MgZrAg (P63/mmc)

The starting structure is a calculated one from the Alexandria database (agm003273494).

How was it computed?
r2SCAN: meta-GGA DFT (our DFT code), gave the structure
HSE06: hybrid DFT (our DFT code), relaxed for itself

Computing times, on virtual CPUs of a shared AMD EPYC server
Method | k-points | One run
r2SCAN (our DFT code) | 8×8×6 | 32 s on 1 CPU
TM (VASP) | 8×8×6 | not given
LAK (VASP) | 8×8×6 | not given
HSE06 (our DFT code) | 7×7×5 | 39 s on 4 CPUs
One run is the wall time to compute the 6-atom cell from scratch, at fixed geometry with those k-points, plus any analysis of its bands, orbitals and charges, which differs between methods.

The plasma energy is the unscreened one, from the bands' slopes on the Fermi surface, which was sampled on a fine grid of its own, and not on the k-mesh. It is not the plasmon's energy, which is shifted by transitions between bands. Among metals that have been measured, Drude fits to optical data mostly come within 10% of such values for simple and noble metals. They are up to about 40% lower for transition metals and their compounds, and lower still for strongly correlated ones. The mean over directions is a root mean square, and can be far from the value in any one direction: here the values in the basal plane and along c differ by a factor of up to 2.5. The resistivity is only the part that phonons cause in a perfect, ordered crystal, by the Boltzmann equation with harmonic phonons and no thermal expansion. In tests, half of 74 compounds measured 1.1 to 2 times r2SCAN's value, or 1.2 to 2.1 times PBEsol's, in part from their defects. A quarter measured more, carbides often several times as much, and a few about a third less than was computed. The mean over directions is the inverse of the mean conductivity, and is near a polycrystal's value. HSE06 tends to make a metal's bands too wide and its moments too large, so a GGA is often nearer to measurement.

Where are the atoms?
The crystal is hexagonal (P63/mmc). Its primitive cell in fractional coordinates:
a, b, c = 4.88, 4.88, 5.726 Å; α, β, γ = 90°, 90°, 120°
Mg 0.3333 0.6667 0.25
Mg 0.6667 0.3333 0.75
Zr 0 0 0
Zr 0 0 0.5
Ag 0.3333 0.6667 0.75
Ag 0.6667 0.3333 0.25

What does the calculation predict?
Property | r2SCAN | HSE06
Formation energy (eV/atom) | −0.067 | −0.038
Volume per atom (Å³) | 19.68 | 19.89
Resistivity from phonons at 300 K (mean over directions), in μΩ cm | 40.5 | n/a
Drude plasma energy (mean over directions), in eV | 3.97 | n/a

It has no band gap in r2SCAN, and the states at the Fermi level are mainly Zr d. It has none in HSE06 either.

What is known of its stability?
At 0 K, r2SCAN finds no imaginary vibration in a supercell of 108 atoms.